Relaxed structures: AuCu

In AuCu, one Au atom in 16 was replaced by Li or In. All runs used one cell of 32 atoms, in which the atoms and the lattice relaxed.

Li substituting for Au in AuCu (P4/mmm), 1 in 16, relaxed in r2SCAN:
{"group": "I4/mmm", "cell": {"a": 8.005, "c": 14.395}, "sites": [["Au", "2b", 0, 0, 0.5], ["Au", "4c", 0, 0.5, 0], ["Au", "4d", 0, 0.5, 0.25], ["Au", "4e", 0, 0, 0.2474], ["Au", "8f", 0.25, 0.25, 0.25], ["Au", "8h", 0.2431, 0.2431, 0], ["Cu", "16n", 0, 0.248, 0.376], ["Cu", "16n", 0, 0.2498, 0.1248], ["Li", "2a", 0, 0, 0]]}

Li substituting for Au in AuCu (P4/mmm), 1 in 16, relaxed in PBEsol:
{"group": "I4/mmm", "cell": {"a": 7.912, "c": 14.409}, "sites": [["Au", "2b", 0, 0, 0.5], ["Au", "4c", 0, 0.5, 0], ["Au", "4d", 0, 0.5, 0.25], ["Au", "4e", 0, 0, 0.2485], ["Au", "8f", 0.25, 0.25, 0.25], ["Au", "8h", 0.2439, 0.2439, 0], ["Cu", "16n", 0, 0.2486, 0.376], ["Cu", "16n", 0, 0.2489, 0.1248], ["Li", "2a", 0, 0, 0]]}

Li substituting for Au in AuCu (P4/mmm), 1 in 16, relaxed in HSE06:
{"group": "I4/mmm", "cell": {"a": 7.957, "c": 14.862}, "sites": [["Au", "2b", 0, 0, 0.5], ["Au", "4c", 0, 0.5, 0], ["Au", "4d", 0, 0.5, 0.25], ["Au", "4e", 0, 0, 0.2484], ["Au", "8f", 0.25, 0.25, 0.25], ["Au", "8h", 0.2436, 0.2436, 0], ["Cu", "16n", 0, 0.2485, 0.376], ["Cu", "16n", 0, 0.25, 0.125], ["Li", "2a", 0, 0, 0]]}

In substituting for Au in AuCu (P4/mmm), 1 in 16, relaxed in r2SCAN:
{"group": "I4/mmm", "cell": {"a": 8.28, "c": 13.64}, "sites": [["Au", "2b", 0, 0, 0.5], ["Au", "4c", 0, 0.5, 0], ["Au", "4d", 0, 0.5, 0.25], ["Au", "4e", 0, 0, 0.2481], ["Au", "8f", 0.25, 0.25, 0.25], ["Au", "8h", 0.2494, 0.2494, 0], ["Cu", "16n", 0, 0.2487, 0.3749], ["Cu", "16n", 0, 0.2539, 0.1265], ["In", "2a", 0, 0, 0]]}

In substituting for Au in AuCu (P4/mmm), 1 in 16, relaxed in PBEsol:
{"group": "I4/mmm", "cell": {"a": 8.112, "c": 13.913}, "sites": [["Au", "2b", 0, 0, 0.5], ["Au", "4c", 0, 0.5, 0], ["Au", "4d", 0, 0.5, 0.25], ["Au", "4e", 0, 0, 0.2484], ["Au", "8f", 0.25, 0.25, 0.25], ["Au", "8h", 0.2499, 0.2499, 0], ["Cu", "16n", 0, 0.2488, 0.3749], ["Cu", "16n", 0, 0.2538, 0.1263], ["In", "2a", 0, 0, 0]]}

In substituting for Au in AuCu (P4/mmm), 1 in 16, relaxed in HSE06 (doubtful: it relaxed to a cell whose proportions differ from the given one's by over 8%):
{"group": "I4/mmm", "cell": {"a": 8.018, "c": 14.859}, "sites": [["Au", "2b", 0, 0, 0.5], ["Au", "4c", 0, 0.5, 0], ["Au", "4d", 0, 0.5, 0.25], ["Au", "4e", 0, 0, 0.2481], ["Au", "8f", 0.25, 0.25, 0.25], ["Au", "8h", 0.25, 0.25, 0.5], ["Cu", "16n", 0, 0.2486, 0.3746], ["Cu", "16n", 0, 0.2538, 0.1264], ["In", "2a", 0, 0, 0]]}
